Relaxed structures from a DFT study of interstitial Ar in ZrO2 (Pca21)

They can include metastable forms and reference structures, such as a clean host or a free molecule. Learned potentials proposed many of the starting structures, and made any amorphous part.

A periodic cell (ArO64Zr32, charge +2), relaxed in r2SCAN:
97
Lattice="10.5722 0 0 5.2861 -10.1442 0 5.2861 0 -10.1948" pbc="T T T"
Zr 10.758 -8.941 -10.167
Zr 10.779 -3.918 -10.171
Zr 13.389 -1.223 -10.19
Zr 13.444 -6.303 -10.128
Zr 18.735 -6.279 -10.146
Zr 16.045 -3.885 -10.133
Zr 8.152 -1.238 -10.081
O 14.695 -9.959 -8.869
O 19.963 -9.997 -8.937
O 12.045 -5.276 -8.876
O 17.331 -5.275 -8.868
O 9.394 -4.897 -8.903
O 14.693 -4.911 -8.88
O 6.744 -0.188 -8.875
O 12.011 -0.244 -8.93
O 16.625 -7.958 -8.5
O 8.752 -7.313 -8.433
O 6.027 -2.845 -8.362
O 11.31 -7.952 -8.332
O 13.991 -7.264 -8.31
O 11.306 -2.884 -8.343
O 8.706 -2.156 -8.284
O 13.956 -2.187 -8.334
Zr 18.398 -9.026 -7.801
Zr 7.774 -3.839 -7.682
Zr 13.077 -8.96 -7.634
Zr 15.797 -6.314 -7.613
Zr 10.468 -6.244 -7.618
Zr 13.091 -3.892 -7.626
Zr 5.162 -1.159 -7.631
Zr 10.479 -1.169 -7.584
O 9.164 -9.877 -6.385
O 7.259 -7.52 -6.433
O 6.512 -5.109 -6.361
O 9.231 -4.721 -6.414
O 11.829 -0.003 -6.351
O 14.427 -9.943 -6.328
O 11.826 -5.233 -6.313
O 14.469 -4.861 -6.334
O 6.51 -0.151 -6.346
O 12.495 -7.917 -5.803
O 15.211 -7.259 -5.777
O 7.236 -2.847 -5.812
O 12.518 -2.812 -5.819
O 4.589 -2.119 -5.78
O 9.818 -7.171 -5.738
O 9.926 -2.107 -5.714
Zr 8.106 -5.964 -5.25
Zr 10.728 -8.9 -5.101
Zr 13.428 -6.23 -5.095
Zr 5.432 -3.826 -5.064
Zr 10.802 -3.827 -5.061
Zr 8.055 -1.162 -5.098
Zr 13.396 -1.114 -5.14
Zr 15.898 -8.999 -4.985
O 7.165 -7.89 -5.006
O 14.553 -9.987 -3.773
O 9.247 -9.868 -3.792
O 6.758 -5.255 -3.803
O 12.131 -5.211 -3.765
O 9.428 -4.968 -3.828
O 14.696 -4.873 -3.78
O 11.84 -0.391 -3.822
O 6.648 -0.153 -3.813
O 11.214 -7.889 -3.252
O 13.961 -7.292 -3.288
O 8.609 -2.241 -3.278
O 3.336 -2.109 -3.263
O 5.999 -2.882 -3.226
O 11.275 -2.986 -3.136
O 5.951 -8.154 -2.996
Ar 8.451 -7.152 -2.894
Zr 13.04 -8.966 -2.523
Zr 5.131 -6.284 -2.516
Zr 7.778 -3.905 -2.482
Zr 13.172 -3.818 -2.483
Zr 10.304 -1.293 -2.533
Zr 5.136 -1.173 -2.543
Zr 7.564 -9.408 -2.43
Zr 10.716 -6.097 -2.449
O 14.425 -9.992 -1.258
O 3.941 -4.922 -1.254
O 9.237 -4.901 -1.265
O 6.507 -0.196 -1.268
O 9.138 -10.025 -1.226
O 6.575 -5.339 -1.243
O 11.93 -5.209 -1.183
O 1.184 -0.375 -1.19
O 12.533 -7.937 -0.76
O 4.615 -7.27 -0.708
O 9.942 -7.228 -0.696
O 7.248 -2.932 -0.699
O 4.604 -2.24 -0.73
O 9.843 -2.247 -0.703
O 7.294 -8.087 -0.605
O 2.01 -2.922 -0.608
Zr 10.731 -8.961 -0.013

A periodic cell (ArO128Zr64), relaxed in r2SCAN:
193
Lattice="0 10.1442 10.1948 0 10.1442 -10.1948 -10.5722 10.1442 0" pbc="T T T"
O -1.197 10.332 -8.896
O -3.862 15.007 -8.922
O -6.495 15.385 -8.937
O -9.092 20.114 -8.802
O -1.936 13.031 -8.357
O -7.224 18.03 -8.326
Zr -5.442 14.02 -7.665
Zr -8.096 16.365 -7.656
Zr -0.161 8.945 -7.631
Zr -2.807 11.319 -7.642
O -4.066 15.032 -6.38
O -6.705 15.402 -6.39
O -1.478 10.318 -6.326
O -9.487 20.131 -6.22
O -3.376 17.428 -5.863
O -0.732 7.93 -5.831
O -3.352 12.335 -5.83
O -5.986 13.026 -5.834
O -0.694 13.03 -5.833
O -8.653 17.412 -5.81
O -6.02 18.107 -5.772
O -8.723 22.367 -5.323
Zr -2.511 8.925 -5.094
Zr -5.133 11.317 -5.119
Zr -7.77 14.022 -5.134
Zr -2.484 14.033 -5.119
Zr -10.43 16.377 -5.118
Zr -5.123 16.396 -5.109
Zr -7.786 19.098 -5.077
Zr -0.009 11.356 -4.908
O -9.145 15.017 -3.853
O -6.514 15.418 -3.86
O -1.197 5.217 -3.818
O -3.883 9.946 -3.827
O -6.518 10.335 -3.841
O -1.288 10.26 -3.754
O -3.851 15.035 -3.839
O -1.232 15.394 -3.824
O -9.185 20.058 -3.753
O -3.848 20.086 -3.814
O -6.511 20.482 -3.837
O -9.155 25.139 -3.837
O -1.925 7.907 -3.276
O -4.557 12.327 -3.298
O -7.212 13.033 -3.331
O -1.91 12.969 -3.337
O -9.876 17.402 -3.298
O -4.574 17.406 -3.277
O -7.221 18.138 -3.274
O -1.923 18.1 -3.26
O -7.26 23.199 -3.172
O -9.981 22.383 -3.041
Zr -8.116 16.452 -2.651
Zr -0.148 3.828 -2.554
Zr -5.49 8.942 -2.569
Zr -8.099 11.338 -2.592
Zr -2.816 11.304 -2.56
Zr -5.428 14.025 -2.608
Zr -2.804 16.403 -2.557
Zr -2.796 6.232 -2.541
Zr -0.154 8.94 -2.522
Zr -0.165 14.047 -2.53
Zr -5.433 19.112 -2.546
Zr -8.106 21.468 -2.545
O -9.375 15.133 -1.358
O -6.694 15.508 -1.361
O -1.421 5.236 -1.27
O -4.055 9.914 -1.284
O -1.426 10.333 -1.25
O -6.724 10.358 -1.286
O -4.063 15.034 -1.284
O -1.419 15.406 -1.281
O -4.042 20.072 -1.265
O -6.702 20.466 -1.283
O -9.344 25.164 -1.278
O -9.347 20.072 -1.234
O -8.797 12.551 -0.994
O -5.986 13.076 -0.857
O -6.028 7.878 -0.817
O -0.729 2.864 -0.711
O -3.335 7.235 -0.713
O -0.697 7.952 -0.717
O -3.337 12.331 -0.741
O -0.71 13.055 -0.676
O -8.629 17.404 -0.748
O -3.341 17.384 -0.705
O -5.963 18.097 -0.718
O -0.697 18.093 -0.72
O -8.606 22.437 -0.666
O -3.322 22.436 -0.685
O -5.962 23.163 -0.702
O -8.63 27.538 -0.717
Zr -7.83 14.236 -0.272
Zr -5.031 11.284 -0.054
Zr -2.494 3.871 -0.01
Zr -5.128 6.231 -0.044
Zr -2.462 8.947 0.011
Zr -10.407 11.322 0.025
Zr -2.485 14.051 -0.004
Zr -10.426 16.418 -0.013
Zr -5.11 16.382 0.012
Zr -7.75 19.088 -0.009
Zr -2.47 19.09 0.005
Zr -10.404 21.471 -0.009
Zr -5.113 21.457 -0.006
Zr -7.748 24.155 -0.016
Zr -10.392 26.54 -0.006
Zr -7.738 8.928 0.068
Ar -7.31 12.039 0.906
O -6.156 9.919 1.086
O -9.145 14.984 1.192
O -6.529 15.19 1.225
O -1.23 5.269 1.266
O -3.708 10.031 1.274
O -1.142 10.309 1.294
O -3.855 15.03 1.282
O -1.218 15.403 1.269
O -9.112 20.071 1.293
O -3.844 20.079 1.285
O -6.486 20.443 1.272
O -9.148 25.153 1.261
O -4.551 7.249 1.779
O -1.91 7.935 1.824
O -1.968 13.033 1.818
O -9.846 17.366 1.81
O -4.583 17.375 1.826
O -7.19 18.015 1.803
O -1.93 18.101 1.827
O -9.872 22.461 1.834
O -4.579 22.456 1.829
O -7.213 23.165 1.825
O -9.874 27.54 1.827
O -4.702 12.328 1.859
O -9.867 12.362 1.863
Zr -0.191 3.929 2.528
Zr -2.804 6.242 2.525
Zr -0.129 8.932 2.542
Zr -0.161 14.018 2.526
Zr -8.08 16.333 2.53
Zr -2.792 16.386 2.53
Zr -5.442 19.091 2.545
Zr -8.083 21.464 2.527
Zr -5.377 8.891 2.592
Zr -2.763 11.336 2.573
Zr -5.439 14.029 2.701
Zr -8.35 11.441 3.029
O -7.428 13.305 3.023
O -1.428 5.261 3.819
O -4.051 9.961 3.836
O -1.417 10.304 3.823
O -6.744 10.367 3.775
O -9.365 15.041 3.803
O -4.023 15.027 3.834
O -1.421 15.393 3.823
O -6.612 15.572 3.84
O -9.348 20.084 3.825
O -4.082 20.1 3.821
O -6.718 20.473 3.805
O -9.367 25.162 3.809
O -0.718 13.005 4.338
O -8.639 17.4 4.343
O -3.357 17.398 4.347
O -8.636 22.465 4.345
O -0.707 7.938 4.381
O -3.316 12.316 4.393
O -5.96 18.156 4.41
O -5.763 13.18 4.766
Zr -2.464 8.946 5.095
Zr -7.692 14.036 5.061
Zr -2.466 14.028 5.102
Zr -10.398 16.387 5.101
Zr -5.111 16.423 5.11
Zr -7.768 19.09 5.073
Zr -10.412 21.454 5.06
Zr -5.08 11.322 5.153
O -1.206 10.318 6.381
O -3.853 15.022 6.378
O -6.523 15.418 6.373
O -9.149 20.079 6.384
O -9.877 22.473 6.813
O -1.93 13.011 6.936
O -9.861 17.389 6.93
O -4.562 17.407 6.928
O -7.23 18.084 6.886
O -4.559 12.258 7.032
Zr -5.461 14.001 7.606
Zr -8.081 16.378 7.636
Zr -0.136 8.958 7.657
Zr -2.777 11.305 7.667
O -1.394 10.323 8.949
O -4.07 14.996 8.913
O -6.704 15.369 8.907
O -9.336 20.145 8.974

A periodic cell (ArO128Zr64, charge +2), relaxed in r2SCAN:
193
Lattice="0 10.1442 10.1948 0 10.1442 -10.1948 -10.5722 10.1442 0" pbc="T T T"
O -1.196 10.331 -8.905
O -3.858 15.022 -8.922
O -6.513 15.413 -8.923
O -9.134 20.111 -8.92
O -1.925 13.035 -8.351
O -7.213 18.114 -8.352
Zr -8.091 16.404 -7.659
Zr -0.127 8.976 -7.639
Zr -2.807 11.331 -7.65
Zr -5.45 14.046 -7.649
O -1.421 10.35 -6.373
O -4.068 15.049 -6.374
O -6.703 15.429 -6.369
O -9.343 20.125 -6.373
O -0.665 8.002 -5.78
O -3.358 12.346 -5.828
O -6.009 13.038 -5.822
O -0.691 13.048 -5.826
O -8.631 17.416 -5.838
O -3.375 17.45 -5.844
O -5.982 18.137 -5.798
O -8.616 22.486 -5.827
Zr -2.477 8.979 -5.112
Zr -5.13 11.332 -5.104
Zr -7.751 14.044 -5.115
Zr -2.476 14.044 -5.12
Zr -5.127 16.404 -5.1
Zr -10.371 16.45 -5.094
Zr -7.797 19.126 -5.14
Zr -10.414 21.492 -5.1
O -1.171 5.177 -3.854
O -3.873 9.949 -3.839
O -6.531 10.34 -3.825
O -1.22 10.337 -3.828
O -3.846 15.025 -3.837
O -9.071 15.074 -3.78
O -6.486 15.4 -3.818
O -1.219 15.433 -3.833
O -4.027 19.909 -3.847
O -9.172 20.085 -3.822
O -6.59 20.461 -3.808
O -9.141 25.192 -3.824
O -1.925 7.94 -3.278
O -4.586 12.324 -3.285
O -7.255 13.028 -3.286
O -1.926 13.031 -3.305
O -7.26 18.091 -3.321
O -1.983 18.156 -3.258
O -9.847 22.484 -3.285
O -7.2 23.147 -3.282
O -4.62 17.329 -3.208
O -9.864 17.376 -3.236
Zr -5.465 8.962 -2.568
Zr -0.154 8.968 -2.568
Zr -8.115 11.339 -2.55
Zr -2.798 11.326 -2.58
Zr -5.441 14.024 -2.57
Zr -0.162 14.048 -2.58
Zr -2.8 16.397 -2.556
Zr -5.559 19.006 -2.555
Zr -2.792 6.276 -2.533
Zr -8.028 16.432 -2.506
Zr -8.116 21.462 -2.539
Zr -10.459 14.183 -2.442
O -1.358 5.257 -1.295
O -4.063 9.923 -1.308
O -6.741 10.315 -1.293
O -1.425 10.317 -1.297
O -4.057 14.998 -1.288
O -6.682 15.38 -1.253
O -1.413 15.393 -1.297
O -9.368 20.111 -1.268
O -6.716 20.455 -1.259
O -9.346 25.169 -1.274
O -9.246 15.091 -1.185
O -4.118 19.917 -1.21
O -1.459 20.429 -1.241
O -3.336 12.302 -0.765
O -8.647 12.378 -0.757
O -6.004 12.998 -0.765
O -0.697 13.018 -0.788
O -6.051 18.027 -0.754
O -0.652 2.923 -0.679
O -3.336 7.212 -0.724
O -5.989 7.941 -0.73
O -0.707 7.95 -0.73
O -3.316 17.343 -0.672
O -8.647 17.443 -0.711
O -0.698 18.086 -0.73
O -8.63 22.474 -0.715
O -5.999 23.188 -0.676
O -8.623 27.54 -0.723
O -3.32 22.364 -0.639
Zr -2.471 8.93 -0.053
Zr -5.131 11.3 -0.067
Zr -2.461 3.856 0.035
Zr -5.123 6.236 -0.013
Zr -7.766 8.951 0
Zr -10.415 11.337 0.01
Zr -7.706 14.016 0.046
Zr -2.469 14.013 -0.041
Zr -10.401 16.447 0.05
Zr -5.112 16.363 -0.015
Zr -7.774 19.12 0.023
Zr -10.414 21.492 -0.021
Zr -5.136 21.491 0.024
Zr -7.777 24.18 0.005
Zr -10.407 26.534 -0.016
Zr -2.464 19.041 0.068
O -3.875 9.886 1.222
O -1.204 10.29 1.223
O -1.219 15.393 1.244
O -1.216 5.257 1.271
O -6.491 10.326 1.269
O -9.113 15.04 1.306
O -3.839 15.007 1.274
O -6.447 15.376 1.305
O -9.148 20.111 1.29
O -3.858 20.105 1.292
O -6.506 20.484 1.293
O -9.157 25.171 1.286
O -4.556 12.322 1.664
O -1.862 12.975 1.706
O -4.589 7.252 1.818
O -1.927 7.955 1.821
O -9.835 12.348 1.819
O -7.169 13.018 1.847
O -4.566 17.446 1.781
O -7.213 18.099 1.831
O -9.865 22.487 1.824
O -4.596 22.481 1.84
O -7.234 23.188 1.844
O -9.855 27.559 1.815
O -9.859 17.412 1.851
O -1.901 18.124 1.858
Zr -2.771 11.246 2.351
Zr -0.14 3.903 2.547
Zr -2.81 6.259 2.532
Zr -5.436 8.962 2.549
Zr -0.149 8.969 2.546
Zr -8.084 11.332 2.535
Zr -0.154 14.043 2.523
Zr -2.838 16.451 2.473
Zr -5.452 19.125 2.549
Zr -5.374 13.963 2.559
Zr -8.054 16.392 2.568
Zr -8.101 21.489 2.556
O -3.339 12.74 3.747
O -1.375 15.548 3.737
O -1.416 5.289 3.817
O -4.056 10.114 3.806
O -6.715 10.34 3.823
O -1.441 10.393 3.785
O -9.347 15.042 3.838
O -4.086 15.171 3.794
O -6.705 15.39 3.845
O -9.376 20.127 3.832
O -4.073 20.117 3.823
O -6.728 20.491 3.831
O -9.352 25.176 3.846
O -0.72 8.001 4.393
O -5.942 13.023 4.405
O -0.789 13.104 4.419
O -8.643 17.426 4.372
O -3.343 17.433 4.372
O -6.009 18.124 4.375
O -8.692 22.504 4.38
Zr -2.495 14.322 4.912
Zr -2.487 8.986 5.039
Zr -7.765 14.042 5.1
Zr -10.408 16.418 5.087
Zr -5.161 16.454 5.117
Zr -7.799 19.136 5.096
Zr -10.452 21.519 5.073
Zr -5.245 11.283 5.172
O -3.389 12.367 5.162
O -1.338 10.402 6.382
O -3.836 15.025 6.36
O -6.497 15.395 6.388
O -9.21 20.152 6.37
O -9.876 17.425 6.927
O -4.577 17.395 6.945
O -7.233 18.099 6.899
O -9.977 22.545 6.927
O -4.641 12.15 7.183
Ar -2.142 13.144 7.286
Zr -0.18 8.967 7.638
Zr -8.087 16.403 7.645
Zr -3.024 10.885 7.744
Zr -5.476 14.006 7.672
O -4.033 14.971 8.914
O -6.697 15.385 8.915
O -9.381 20.119 8.923

A periodic cell (ArO128Zr64, charge +4), relaxed in r2SCAN:
193
Lattice="0 10.1442 10.1948 0 10.1442 -10.1948 -10.5722 10.1442 0" pbc="T T T"
O -1.205 10.323 -8.93
O -3.885 14.993 -8.925
O -6.526 15.398 -8.924
O -9.141 20.106 -8.915
O -1.941 13.006 -8.364
O -7.227 18.121 -8.341
Zr -0.17 8.946 -7.651
Zr -2.812 11.302 -7.662
Zr -5.456 14.017 -7.664
Zr -8.104 16.387 -7.671
O -1.437 10.329 -6.372
O -4.066 15.015 -6.388
O -6.706 15.421 -6.392
O -9.358 20.102 -6.381
O -0.704 7.971 -5.806
O -3.394 12.315 -5.769
O -6.004 13.04 -5.816
O -0.738 13.015 -5.811
O -8.64 17.402 -5.827
O -3.351 17.384 -5.817
O -5.996 18.143 -5.797
O -8.664 22.447 -5.77
Zr -5.167 11.277 -5.211
Zr -7.811 14.06 -5.158
Zr -5.119 16.428 -5.162
Zr -2.493 8.955 -5.103
Zr -2.499 14.028 -5.125
Zr -10.398 16.416 -5.114
Zr -7.794 19.103 -5.101
Zr -10.421 21.458 -5.101
O -3.883 10.023 -3.853
O -6.512 10.351 -3.862
O -3.924 15.008 -3.856
O -6.573 15.535 -3.856
O -3.884 20.113 -3.853
O -1.238 5.268 -3.831
O -1.222 10.316 -3.819
O -9.181 15.028 -3.811
O -1.267 15.377 -3.815
O -9.17 20.087 -3.827
O -6.522 20.485 -3.836
O -9.197 25.162 -3.793
O -7.26 13.118 -3.394
O -1.947 7.956 -3.257
O -2.017 13.002 -3.26
O -9.859 17.378 -3.262
O -4.591 17.381 -3.274
O -4.614 12.344 -3.158
O -7.265 18.123 -3.246
O -1.952 18.087 -3.248
O -9.912 22.447 -3.249
O -7.286 23.186 -3.192
Zr -5.515 8.876 -2.668
Zr -5.519 14.218 -2.71
Zr -0.173 3.86 -2.568
Zr -0.141 8.949 -2.588
Zr -8 11.377 -2.577
Zr -5.462 19.091 -2.57
Zr -2.79 6.239 -2.515
Zr -2.682 11.252 -2.539
Zr -0.189 14.015 -2.548
Zr -8.123 16.412 -2.534
Zr -2.817 16.395 -2.55
Zr -8.101 21.455 -2.541
O -5.532 12.087 -2.04
O -3.921 9.656 -1.4
O -1.426 5.206 -1.279
O -6.741 10.149 -1.301
O -1.362 10.286 -1.27
O -4.118 14.948 -1.277
O -1.456 15.369 -1.266
O -9.332 20.044 -1.272
O -4.071 20.065 -1.291
O -6.706 20.44 -1.283
O -9.381 25.147 -1.265
O -9.399 15.003 -1.232
O -6.744 15.153 -1.249
O -0.683 7.912 -0.768
O -6.024 18.016 -0.757
O -0.665 2.854 -0.738
O -5.94 7.963 -0.689
O -8.373 12.343 -0.684
O -0.747 12.979 -0.749
O -8.623 17.326 -0.673
O -3.362 17.351 -0.703
O -0.704 18.081 -0.726
O -8.644 22.441 -0.707
O -3.342 22.449 -0.74
O -5.994 23.148 -0.73
O -8.644 27.521 -0.723
O -3.288 7.135 -0.63
O -3.337 12.118 -0.603
Zr -5.026 10.794 -0.231
Zr -2.503 3.86 -0.007
Zr -5.137 6.215 -0.006
Zr -2.379 8.825 -0.013
Zr -7.816 8.892 0.021
Zr -10.405 11.3 -0.002
Zr -2.466 13.969 -0.011
Zr -10.468 16.38 0
Zr -5.12 16.393 0.02
Zr -7.768 19.084 -0.01
Zr -2.476 19.087 -0.023
Zr -10.373 21.446 -0.023
Zr -5.127 21.451 -0.015
Zr -7.768 24.164 -0.015
Zr -10.439 26.514 0.001
Zr -8.01 14.127 0.137
Ar -5.514 13.179 0.291
O -3.841 9.951 1.227
O -1.26 5.243 1.277
O -1.155 10.245 1.259
O -6.43 10.385 1.264
O -3.895 14.973 1.329
O -9.268 15.07 1.343
O -1.249 15.336 1.27
O -6.622 15.463 1.302
O -9.13 20.087 1.277
O -3.853 20.074 1.26
O -6.5 20.454 1.251
O -9.165 25.152 1.272
O -1.923 7.941 1.848
O -9.825 12.388 1.764
O -1.958 12.945 1.789
O -9.883 17.411 1.807
O -4.605 17.367 1.826
O -1.938 18.076 1.814
O -4.586 22.444 1.838
O -9.891 22.457 1.809
O -7.23 23.167 1.817
O -9.869 27.544 1.807
O -4.59 7.248 1.856
O -7.24 18.123 1.865
O -7.278 13.121 2.11
Zr -2.824 6.226 2.527
Zr -2.615 11.164 2.477
Zr -0.17 14.003 2.544
Zr -2.815 16.399 2.535
Zr -5.452 19.098 2.522
Zr -8.103 21.479 2.519
Zr -0.211 3.879 2.58
Zr -5.444 8.94 2.577
Zr -0.113 8.927 2.588
Zr -8.114 11.328 2.567
Zr -8.15 16.464 2.578
Zr -5.584 14.224 2.768
O -4.377 12.362 2.936
O -1.437 5.259 3.827
O -4.003 9.925 3.809
O -1.393 10.326 3.847
O -6.71 10.354 3.82
O -1.42 15.426 3.821
O -9.348 20.116 3.841
O -4.072 20.083 3.79
O -6.713 20.488 3.79
O -9.381 25.181 3.808
O -9.371 15.031 3.855
O -4.064 15.069 3.895
O -6.725 15.497 3.888
O -3.464 12.417 4.105
O -8.686 22.509 4.33
O -0.714 7.949 4.394
O -0.799 12.998 4.362
O -8.681 17.436 4.366
O -3.357 17.416 4.371
O -5.982 18.146 4.419
O -6.017 13.146 4.61
Zr -2.484 8.929 5.114
Zr -5.188 11.293 5.073
Zr -7.83 14.017 5.15
Zr -2.446 14.16 5.13
Zr -10.44 16.388 5.123
Zr -7.795 19.124 5.075
Zr -10.393 21.482 5.13
Zr -5.132 16.445 5.157
O -1.216 10.315 6.377
O -3.857 15.039 6.403
O -6.531 15.411 6.404
O -9.117 20.119 6.387
O -4.551 12.333 6.856
O -1.923 12.997 6.851
O -9.875 17.402 6.929
O -7.233 18.061 6.888
O -4.556 17.376 6.954
O -9.825 22.467 6.954
Zr -2.809 11.306 7.637
Zr -5.46 14.005 7.624
Zr -8.116 16.362 7.648
Zr -0.144 8.97 7.655
O -1.425 10.314 8.922
O -4.084 14.989 8.918
O -6.722 15.396 8.931
O -9.344 20.145 8.923

A periodic cell (ArO128Zr64, charge -2), relaxed in r2SCAN:
193
Lattice="0 10.1442 10.1948 0 10.1442 -10.1948 -10.5722 10.1442 0" pbc="T T T"
O -1.213 10.358 -8.932
O -3.861 15.001 -8.908
O -6.499 15.404 -8.927
O -9.144 20.129 -8.837
O -1.913 13.008 -8.278
O -7.248 18.052 -8.322
Zr -0.171 8.973 -7.651
Zr -5.448 14.029 -7.668
Zr -2.817 11.296 -7.649
Zr -8.102 16.382 -7.641
O -1.46 10.31 -6.368
O -4.081 15.037 -6.369
O -6.712 15.396 -6.387
O -9.4 19.989 -6.238
O -0.742 7.926 -5.84
O -3.327 12.321 -5.798
O -5.982 13.031 -5.834
O -8.63 17.369 -5.774
O -3.372 17.426 -5.846
O -6.022 18.096 -5.792
O -0.694 13.171 -5.549
Zr -2.495 8.954 -5.099
Zr -5.13 11.323 -5.121
Zr -7.777 14.031 -5.13
Zr -2.524 14.058 -5.065
Zr -10.425 16.397 -5.116
Zr -5.137 16.405 -5.106
Zr -7.771 19.139 -5.113
O -8.488 22.215 -5.075
Zr -10.453 21.513 -5.002
O -6.523 10.337 -3.852
O -6.528 15.427 -3.85
O -1.21 5.23 -3.819
O -3.898 9.946 -3.833
O -1.3 10.312 -3.802
O -9.15 15.019 -3.842
O -3.888 15.062 -3.813
O -1.263 15.451 -3.794
O -9.207 20.02 -3.753
O -3.868 20.106 -3.825
O -6.518 20.483 -3.824
O -9.177 25.144 -3.824
O -1.938 7.933 -3.276
O -4.577 12.331 -3.297
O -7.21 13.028 -3.35
O -9.904 17.399 -3.285
O -4.581 17.428 -3.277
O -7.222 18.14 -3.269
O -2.003 13.073 -3.186
O -1.945 18.124 -3.249
O -7.253 23.267 -3.06
O -10.007 22.399 -2.999
Zr -0.159 3.839 -2.567
Zr -5.493 8.951 -2.57
Zr -8.099 11.334 -2.618
Zr -2.808 11.315 -2.574
Zr -5.453 14.028 -2.594
Zr -8.134 16.475 -2.634
Zr -8.138 21.498 -2.603
Zr -2.798 6.245 -2.539
Zr -0.166 8.977 -2.546
Zr -0.194 14.054 -2.531
Zr -2.82 16.421 -2.54
Zr -5.452 19.125 -2.542
O -1.432 5.249 -1.265
O -4.053 9.923 -1.292
O -1.425 10.347 -1.264
O -6.729 10.364 -1.3
O -4.085 15.044 -1.271
O -9.407 15.133 -1.337
O -1.43 15.429 -1.26
O -6.728 15.496 -1.336
O -9.349 20.094 -1.251
O -4.054 20.087 -1.27
O -6.714 20.493 -1.293
O -9.353 25.176 -1.273
O -8.773 12.546 -1.051
O -5.982 13.07 -0.853
O -0.768 2.851 -0.786
O -6.032 7.888 -0.817
O -8.64 17.424 -0.752
O -3.339 7.255 -0.714
O -0.7 7.964 -0.715
O -3.332 12.326 -0.713
O -3.358 17.396 -0.693
O -5.972 18.105 -0.711
O -0.698 18.105 -0.719
O -8.597 22.446 -0.65
O -3.32 22.443 -0.657
O -8.629 27.546 -0.709
O -0.699 13.086 -0.635
O -5.94 23.204 -0.648
Zr -7.88 14.227 -0.244
Zr -5.034 11.295 -0.06
Zr -2.46 3.888 0.021
Zr -5.127 6.249 -0.029
Zr -2.454 8.959 0.007
Zr -10.393 11.34 -0.032
Zr -2.494 14.06 -0.006
Zr -10.449 16.411 0.036
Zr -5.134 16.378 0.031
Zr -7.767 19.106 -0.029
Zr -2.475 19.106 -0.012
Zr -10.394 21.489 -0.025
Zr -5.123 21.472 -0.011
Zr -7.749 24.169 -0.023
Zr -10.397 26.549 -0.002
Zr -7.745 8.942 0.064
Ar -7.283 12.046 0.943
O -6.147 9.907 1.053
O -9.098 15.075 1.199
O -6.512 15.166 1.244
O -1.219 5.234 1.287
O -3.705 10.041 1.272
O -1.146 10.324 1.281
O -3.849 15.042 1.289
O -1.221 15.417 1.278
O -9.121 20.084 1.281
O -3.869 20.069 1.275
O -6.499 20.455 1.266
O -9.149 25.163 1.267
O -9.767 12.512 1.526
O -4.553 7.253 1.788
O -1.913 7.935 1.821
O -1.981 13.05 1.828
O -9.853 17.4 1.831
O -4.598 17.373 1.842
O -7.197 18.022 1.797
O -1.942 18.113 1.816
O -9.881 22.465 1.843
O -7.225 23.181 1.836
O -9.884 27.543 1.839
O -4.71 12.336 1.875
O -4.586 22.448 1.852
Zr -2.781 6.221 2.532
Zr -0.14 8.95 2.539
Zr -0.169 14.029 2.521
Zr -2.796 16.402 2.538
Zr -5.458 19.095 2.537
Zr -8.09 21.473 2.52
Zr -5.389 8.913 2.589
Zr -2.773 11.351 2.569
Zr -8.088 16.341 2.551
Zr -0.146 3.727 2.716
Zr -5.471 14.024 2.732
Zr -8.494 11.489 2.999
O -7.501 13.321 3.073
O -4.045 9.958 3.83
O -1.425 10.317 3.812
O -6.71 10.372 3.785
O -4.036 15.033 3.834
O -9.362 15.055 3.838
O -1.428 15.398 3.823
O -9.35 20.094 3.813
O -4.081 20.101 3.814
O -6.721 20.479 3.796
O -9.376 25.156 3.812
O -1.45 5.274 3.852
O -6.614 15.578 3.852
O -0.732 13.011 4.33
O -8.635 22.469 4.346
O -0.713 7.958 4.391
O -3.337 12.319 4.39
O -8.653 17.413 4.358
O -3.363 17.408 4.36
O -5.971 18.162 4.408
O -5.766 13.195 4.781
Zr -10.42 21.463 5.048
Zr -2.479 8.957 5.092
Zr -5.122 11.311 5.125
Zr -7.711 14.004 5.108
Zr -2.48 14.034 5.092
Zr -10.425 16.386 5.1
Zr -5.118 16.43 5.111
Zr -7.774 19.096 5.069
O -1.218 10.333 6.363
O -3.857 15.033 6.38
O -6.531 15.429 6.377
O -9.165 20.083 6.363
O -9.888 22.478 6.795
O -1.949 13.021 6.906
O -9.872 17.393 6.938
O -4.576 17.407 6.94
O -7.244 18.094 6.891
O -4.586 12.267 7.047
Zr -0.152 8.964 7.64
Zr -5.449 14.022 7.63
Zr -8.091 16.379 7.638
Zr -2.796 11.325 7.659
O -1.415 10.314 8.909
O -4.056 15.012 8.932
O -6.699 15.399 8.917
O -9.328 20.134 8.937
